Relaxed structures: CsBiS2

One point defect at a time was put into CsBiS2: S vacancy (6-fold site); Cs vacancy. The perfect cell has 32 atoms. Its lattice was held, and the atoms relaxed.

CsBiS2 (P21/c), relaxed in r2SCAN:
{"group": "P2_1/c", "cell": {"a": 7.965, "b": 9.609, "c": 7.413, "beta": 102.18}, "sites": [["Bi", "4e", 0.4141, 0.6653, 0.3578], ["Cs", "4e", 0.1303, 0.0688, 0.2864], ["S", "4e", 0.1939, 0.7468, 0.5397], ["S", "4e", 0.3242, 0.0878, 0.8067]]}

CsBiS2 (P21/c), relaxed in r2SCAN+D4:
{"group": "P2_1/c", "cell": {"a": 7.867, "b": 9.574, "c": 7.361, "beta": 101.89}, "sites": [["Bi", "4e", 0.0838, 0.1653, 0.6445], ["Cs", "4e", 0.3695, 0.568, 0.7143], ["S", "4e", 0.1761, 0.589, 0.1954], ["S", "4e", 0.3071, 0.2473, 0.4617]]}

A neutral S vacancy (6-fold site) in CsBiS2 (P21/c), 32-atom cell, relaxed in r2SCAN:
31
Lattice="-6.3837 0 -7.2611 9.5462 0 -7.2238 1.5812 -9.6092 -7.2424" pbc="T T T"
Cs 5.339 -8.998 -19.587
S 2.455 -7.245 -18.374
S -1.753 -8.846 -16.157
Cs 4.539 -5.539 -16.023
S 6.125 -8.86 -15.884
S 1.656 -7.141 -14.797
S 4.672 -2.395 -14.429
Bi -0.359 -8.067 -13.55
Bi 7.641 -8.027 -13.445
Cs 1.765 -4.07 -12.974
Cs 3.755 -8.86 -12.437
S 5.366 -5.627 -12.36
Bi 5.889 -3.17 -11.959
S -3.03 -5.528 -11.857
Bi -2.079 -3.152 -11.651
S 0.801 -7.108 -11.232
S 3.86 -2.515 -10.555
Bi 6.814 -6.327 -9.882
Bi -1.184 -6.4 -9.791
S 7.581 -3.893 -9.672
S -0.497 -3.984 -9.346
Cs 0.992 -0.667 -9.235
Cs 2.925 -5.476 -8.711
Bi -2.799 -1.707 -8.536
Bi 5.048 -1.682 -8.107
S 0.169 -7.276 -7.498
S 2.976 -2.33 -6.765
S -1.17 -0.805 -5.908
S 6.627 -0.857 -5.79
Cs 0.154 -4.175 -5.664
Cs -0.632 -0.59 -2.111

A neutral S vacancy (6-fold site) in CsBiS2 (P21/c), 32-atom cell, relaxed in PBEsol:
31
Lattice="-6.3004 0 -7.1956 9.3938 0 -7.1342 1.5467 -9.3635 -7.1649" pbc="T T T"
Cs 5.207 -8.771 -19.376
S 2.407 -7.09 -18.158
S -1.696 -8.49 -16.012
Cs 4.431 -5.408 -15.872
S 6.136 -8.591 -15.779
S 1.628 -6.959 -14.625
S 4.585 -2.343 -14.308
Bi -0.434 -7.816 -13.412
Bi 7.472 -7.82 -13.276
Cs 1.772 -3.972 -12.852
Cs 3.63 -8.658 -12.272
S 5.342 -5.56 -12.268
Bi 5.828 -3.067 -11.854
S -3.005 -5.452 -11.736
Bi -2.024 -3.054 -11.569
S 0.782 -6.914 -11.104
S 3.776 -2.447 -10.455
Bi 6.66 -6.186 -9.758
Bi -1.224 -6.259 -9.663
S 7.424 -3.709 -9.551
S -0.583 -3.799 -9.178
Cs 1.009 -0.651 -9.124
Cs 2.805 -5.319 -8.637
Bi -2.717 -1.652 -8.476
Bi 5.01 -1.692 -8.044
S 0.176 -7.081 -7.389
S 2.909 -2.29 -6.712
S -1.279 -0.843 -5.843
S 6.438 -0.929 -5.656
Cs 0.169 -4.089 -5.568
Cs -0.609 -0.546 -2.079

A neutral S vacancy (6-fold site) in CsBiS2 (P21/c), 32-atom cell, relaxed in r2SCAN+D4:
31
Lattice="-6.319 0 -7.23 9.4144 0 -7.162 1.5477 -9.5742 -7.196" pbc="T T T"
Cs 5.243 -8.973 -19.473
S 2.395 -7.218 -18.251
S -1.77 -8.799 -16.074
Cs 4.454 -5.513 -15.926
S 6.031 -8.82 -15.797
S 1.612 -7.122 -14.696
S 4.577 -2.393 -14.341
Bi -0.406 -8.031 -13.452
Bi 7.503 -7.999 -13.337
Cs 1.716 -4.066 -12.893
Cs 3.683 -8.844 -12.356
S 5.268 -5.617 -12.283
Bi 5.808 -3.158 -11.892
S -3.006 -5.521 -11.822
Bi -2.065 -3.137 -11.601
S 0.78 -7.085 -11.153
S 3.782 -2.496 -10.492
Bi 6.69 -6.305 -9.794
Bi -1.202 -6.375 -9.718
S 7.467 -3.869 -9.579
S -0.502 -3.956 -9.28
Cs 0.965 -0.656 -9.182
Cs 2.884 -5.451 -8.655
Bi -2.767 -1.7 -8.509
Bi 4.991 -1.681 -8.068
S 0.163 -7.243 -7.442
S 2.918 -2.328 -6.732
S -1.194 -0.809 -5.848
S 6.536 -0.864 -5.726
Cs 0.141 -4.16 -5.619
Cs -0.626 -0.582 -2.098

A neutral Cs vacancy in CsBiS2 (P21/c), 32-atom cell, spin-polarized, relaxed in r2SCAN:
31
Lattice="-6.3837 0 -7.2611 9.5462 0 -7.2238 1.5812 -9.6092 -7.2424" pbc="T T T"
S 2.429 -7.121 -18.348
S -1.674 -8.82 -16.06
Cs 4.487 -5.467 -15.963
S 5.888 -8.725 -15.648
S 1.611 -7.161 -14.707
S 4.759 -2.354 -14.185
Bi -0.432 -8.122 -13.512
Bi 7.454 -7.91 -13.328
Cs 1.773 -4.122 -12.869
S -2.333 -5.604 -12.562
Cs 3.732 -9.023 -12.453
S 5.435 -5.605 -12.356
Bi -2.058 -3.122 -11.989
Bi 5.969 -3.115 -11.877
S 0.811 -7.345 -11.132
S 3.908 -2.501 -10.509
Bi -1.24 -6.394 -9.993
Bi 6.83 -6.276 -9.749
S -0.456 -3.968 -9.689
S 7.577 -3.861 -9.434
Cs 1.085 -0.554 -9.409
Cs 2.902 -5.602 -8.779
Bi -2.737 -1.654 -8.313
Bi 5.047 -1.539 -8.222
S -0.125 -7.204 -7.542
S 3.011 -2.475 -7.012
S -1.179 -0.925 -6.007
Cs 0.2 -4.205 -5.673
S 6.114 -0.895 -5.48
S 2.283 -2.52 -3.351
Cs -0.461 -0.598 -1.83

A neutral Cs vacancy in CsBiS2 (P21/c), 32-atom cell, spin-polarized, relaxed in PBEsol:
31
Lattice="-6.3004 0 -7.1956 9.3938 0 -7.1342 1.5467 -9.3635 -7.1649" pbc="T T T"
S 2.416 -6.94 -18.137
S -1.665 -8.518 -15.893
Cs 4.351 -5.329 -15.777
S 5.857 -8.437 -15.507
S 1.584 -7.001 -14.547
S 4.64 -2.34 -14.044
Bi -0.5 -7.868 -13.338
Bi 7.314 -7.658 -13.179
Cs 1.696 -4.031 -12.716
S -2.195 -5.551 -12.543
Cs 3.634 -8.819 -12.332
S 5.465 -5.58 -12.308
Bi -2.053 -3.04 -11.876
Bi 5.936 -3.003 -11.776
S 0.815 -7.169 -11.002
S 3.844 -2.414 -10.433
Bi -1.256 -6.253 -9.86
Bi 6.694 -6.146 -9.636
S -0.517 -3.794 -9.581
Cs 1.108 -0.549 -9.352
S 7.385 -3.686 -9.293
Cs 2.829 -5.43 -8.688
Bi -2.698 -1.631 -8.249
Bi 4.985 -1.542 -8.129
S -0.092 -6.928 -7.48
S 2.893 -2.41 -6.966
S -1.32 -0.995 -5.814
Cs 0.213 -4.085 -5.582
S 5.937 -0.943 -5.374
S 2.186 -2.446 -3.288
Cs -0.428 -0.553 -1.771

A neutral Cs vacancy in CsBiS2 (P21/c), 32-atom cell, spin-polarized, relaxed in r2SCAN+D4:
31
Lattice="-6.319 0 -7.23 9.4144 0 -7.162 1.5477 -9.5742 -7.196" pbc="T T T"
S 2.382 -7.094 -18.222
S -1.69 -8.774 -15.981
Cs 4.403 -5.439 -15.865
S 5.8 -8.677 -15.559
S 1.557 -7.137 -14.597
S 4.671 -2.351 -14.099
Bi -0.491 -8.1 -13.41
Bi 7.324 -7.878 -13.216
Cs 1.732 -4.116 -12.785
S -2.348 -5.603 -12.501
Cs 3.656 -8.997 -12.373
S 5.329 -5.604 -12.28
Bi -2.045 -3.117 -11.936
Bi 5.903 -3.109 -11.815
S 0.776 -7.329 -11.055
S 3.845 -2.446 -10.471
Bi -1.266 -6.381 -9.903
Bi 6.712 -6.262 -9.656
S -0.473 -3.95 -9.614
S 7.446 -3.838 -9.332
Cs 1.051 -0.545 -9.338
Cs 2.86 -5.56 -8.754
Bi -2.701 -1.648 -8.291
Bi 4.997 -1.531 -8.189
S -0.122 -7.168 -7.486
S 2.961 -2.466 -6.984
S -1.181 -0.938 -5.954
Cs 0.202 -4.197 -5.647
S 6.047 -0.914 -5.424
S 2.233 -2.5 -3.335
Cs -0.467 -0.593 -1.809
